Relaxed structures: PtNiGeSi

In PtNiGeSi, one Pt atom in 8 (next to 2 Ge, 2 Ni, 2 Pt and 4 Si) was replaced by Co, Zn or Ga. All runs used one cell of 32 atoms, in which the atoms and the lattice relaxed.

PtNiGeSi (Pm), relaxed in PBE:
{"group": "Pm", "cell": {"a": 5.429, "b": 3.582, "c": 6.001, "beta": 90.23}, "sites": [["Ge", "1b", 0.3383, 0.5, 0.0866], ["Ge", "1b", 0.7931, 0.5, 0.416], ["Ni", "1a", 0.4999, 0, 0.3149], ["Ni", "1b", 0.4933, 0.5, 0.6965], ["Pt", "1a", 0.9992, 0, 0.1936], ["Pt", "1b", 0.9992, 0.5, 0.7985], ["Si", "1a", 0.2028, 0, 0.5835], ["Si", "1a", 0.6742, 0, 0.9103]]}

Co substituting for Pt (next to 2 Ge, 2 Ni, 2 Pt and 4 Si) in PtNiGeSi (Pm), 1 in 8, relaxed in PBE:
32
Lattice="-5.395 0 5.967 5.4316 0 6.0016 -5.4133 7.0963 -0.0173" pbc="T T T"
Ni -2.732 1.774 1.821
Ni -2.733 5.307 1.796
Si 1.049 0.087 2.443
Si -4.314 3.55 2.503
Ge -1.001 1.774 3.366
Ge -6.535 5.317 3.481
Ge -1.122 5.327 3.498
Ni 2.69 0.008 4.057
Ni -2.685 0.063 4.102
Ni -2.685 3.485 4.102
Pt 0.012 0.002 4.823
Pt -5.409 3.536 4.837
Pt 0.012 3.546 4.823
Ge -8.961 5.312 5.426
Ge -3.547 5.333 5.443
Ge -3.649 1.774 5.547
Ge 1.858 1.774 5.478
Si -1.749 0.002 6.503
Si -1.749 3.546 6.503
Si 3.747 0.059 6.612
Si -7.08 3.489 6.578
Co -5.41 1.774 7.154
Pt 0.014 1.774 7.193
Pt -5.386 5.317 7.177
Pt 0.028 5.327 7.194
Ni -2.75 1.774 7.797
Ni -2.715 5.338 7.78
Si -4.346 3.461 8.41
Si -4.296 7.095 8.487
Ge -1.097 1.774 9.475
Ni -2.705 3.54 10.024
Pt 0.023 0.012 10.839

Zn substituting for Pt (next to 2 Ge, 2 Ni, 2 Pt and 4 Si) in PtNiGeSi (Pm), 1 in 8, relaxed in PBE:
32
Lattice="-5.38 0 5.9918 5.4234 0 6.0329 -5.4017 7.2104 -0.0206" pbc="T T T"
Ni -2.645 1.803 1.74
Ni -2.728 5.411 1.84
Si -4.278 3.607 2.462
Si -4.232 7.177 2.521
Ge -1.122 1.803 3.521
Ge -6.493 5.403 3.505
Ge -1.091 5.412 3.526
Ni -2.688 3.621 4.103
Ni -8.09 7.194 4.083
Ni -2.659 7.188 4.163
Pt -5.393 3.557 4.837
Pt -5.387 7.209 4.839
Pt 0.015 3.607 4.859
Ge -3.507 1.803 5.433
Ge 1.851 1.803 5.496
Ge -8.969 5.437 5.466
Ge -3.567 5.379 5.487
Si -7.199 3.674 6.496
Si -1.798 7.141 6.516
Si -7.146 7.21 6.538
Si -1.744 3.606 6.558
Zn -5.427 1.803 7.116
Pt 0.02 1.803 7.232
Pt -5.387 5.363 7.213
Pt 0.015 5.453 7.234
Ni -2.807 1.803 7.788
Ni -2.707 5.405 7.852
Si -4.21 3.639 8.533
Si -4.256 7.209 8.474
Ge -1.125 1.803 9.495
Ni -2.637 3.628 10.175
Pt 0.03 0.048 10.87

Ga substituting for Pt (next to 2 Ge, 2 Ni, 2 Pt and 4 Si) in PtNiGeSi (Pm), 1 in 8, relaxed in PBE:
32
Lattice="-5.359 0 6.0224 5.3885 0 6.0515 -5.3737 7.2661 -0.0146" pbc="T T T"
Ni -2.586 1.817 1.712
Ni -2.721 5.455 1.846
Si -4.237 3.624 2.463
Si -4.215 7.199 2.541
Ge -6.463 5.447 3.527
Ge -1.09 5.452 3.541
Ge -1.188 1.817 3.608
Ni -2.685 3.678 4.141
Ni -8.059 7.221 4.126
Ni -2.646 7.24 4.195
Pt -5.369 3.592 4.847
Pt 0.007 0.005 4.873
Pt 0.007 3.628 4.873
Ge -3.489 1.817 5.428
Ge 1.84 1.817 5.505
Ge -3.565 5.425 5.519
Ge -8.938 5.474 5.504
Si -7.168 3.728 6.516
Si -1.794 7.171 6.531
Si -1.746 0.001 6.597
Si -1.746 3.632 6.597
Ga -5.383 1.817 7.213
Pt -5.376 5.439 7.249
Pt 0.024 1.817 7.263
Pt -0.003 5.46 7.263
Ni -2.796 1.817 7.787
Ni -2.706 5.445 7.883
Si 1.151 0.009 8.515
Si -4.2 3.701 8.578
Ge -1.143 1.817 9.529
Ni -2.631 3.659 10.232
Pt 0.019 0.041 10.898
